WTiRu6 (P-6m2)

This crystal was derived from WMoRu6 (P-6m2; itself made from MoRu3 by substitution) by replacing Mo by Ti.

Method
We optimised the atoms and lattice with plane-wave r2SCAN in our DFT code, keeping the symmetry. For comparison we relaxed it with PBEsol (our DFT code) and the machine-learned potential PET-MAD-S 1.6.

Computing times, on virtual CPUs of a shared Intel Xeon (Granite Rapids) server
Method | k-points | One run
r2SCAN (our DFT code) | 8×8×8 | 2 min on 1 CPU
r2SCAN (VASP) | 8×8×8 | not given
PBEsol (our DFT code) | 8×8×8 | 81 s on 1 CPU
r2SCAN+rVV10 (VASP) | 8×8×8 | not given
PET-MAD-S 1.6 | n/a | under 1 s on 1 CPU
One run is the wall time to compute the 8-atom cell from scratch, at fixed geometry with those k-points, plus any analysis of its bands, orbitals and charges, which differs between methods.

The density of states is a broadened average over interpolated bands, and can be 20% or more from the value at the Fermi level itself.

Structure
data_WTiRu6
_symmetry_space_group_name_H-M 'P-6m2'
_symmetry_Int_Tables_number 187
_cell_length_a 5.488
_cell_length_b 5.488
_cell_length_c 4.304
_cell_angle_alpha 90
_cell_angle_beta 90
_cell_angle_gamma 120
loop_
_atom_site_label
_atom_site_fract_x
_atom_site_fract_y
_atom_site_fract_z
Ti1 0.3333 0.6667 0.5
Ru1 0.3329 0.1664 0.5
Ru2 0.1687 0.3373 0
W1 0.6667 0.3333 0

Properties
Property | r2SCAN | PBEsol | PET-MAD-S 1.6
Formation energy (eV/atom) | −0.136 | −0.127 | −0.175
Volume per atom (Å³) | 14.03 | 13.84 | 14.01
Bulk modulus (GPa) | n/a | 306 | 243
Density of states at E_F (states/eV per atom) | 1.15 | 1.21 | n/a
Shear modulus (GPa) | n/a | 126 | 81
Debye temperature from elasticity (K) | n/a | 440 | 355
Highest phonon at Γ (cm⁻¹) | n/a | 237 | 252

It has no band gap in r2SCAN, and the states at the Fermi level are mainly Ru d.

Stability
At 0 K, PET-MAD-S 1.6 finds no imaginary vibration in a supercell of 64 atoms.